Crystal record: CuGaSeTe (I4mm)

This crystal was built from InGaSeTe (Cm; itself made from InSe by substitution) by replacing In by Cu.

Method
VASP relaxed the cell in rev-vdW-DF2, with PBE PAW potentials (Cu, Ga_d, Se, Te), a 500 eV cutoff, Gaussian smearing of 0.1 eV.

Computing times, on virtual CPUs of a shared Intel Xeon server
Method | k-points | One run
rev-vdW-DF2 (VASP) | 9×9×8 | 4.3 min on 2 CPUs
HSE06 (VASP) | 5×5×4 | 5.6 min on 16 CPUs
One run is the wall time to compute the 4-atom cell from scratch, at fixed geometry with those k-points, plus any analysis of its bands, orbitals and charges, which differs between methods.

The cell's proportions changed by 33% as it relaxed. The Fermi velocity is from interpolated bands, which at times puts it 10 to 20% too low. The density of states is a broadened average over interpolated bands, and can be 20% or more from the value at the Fermi level itself.

Structure
data_CuGaSeTe
_symmetry_space_group_name_H-M 'I4mm'
_symmetry_Int_Tables_number 107
_cell_length_a 3.846
_cell_length_b 3.846
_cell_length_c 11.09
_cell_angle_alpha 90
_cell_angle_beta 90
_cell_angle_gamma 90
loop_
_atom_site_label
_atom_site_fract_x
_atom_site_fract_y
_atom_site_fract_z
Ga1 0 0 0.1048
Se1 0 0 0.6531
Cu1 0 0 0.8759
Te1 0 0 0.3663

Properties
Formation energy (eV/atom): rev-vdW-DF2 gives −0.130
Volume per atom (Å³): rev-vdW-DF2 gives 20.50
Density of states at E_F (states/eV per atom): rev-vdW-DF2 gives 0.45
Mean Fermi velocity (10⁵ m/s): rev-vdW-DF2 gives 6.7

It has no band gap in rev-vdW-DF2.

Experiment
A sample of this composition has been made, with a cell that fits I-42d (Soepardjo, 2004).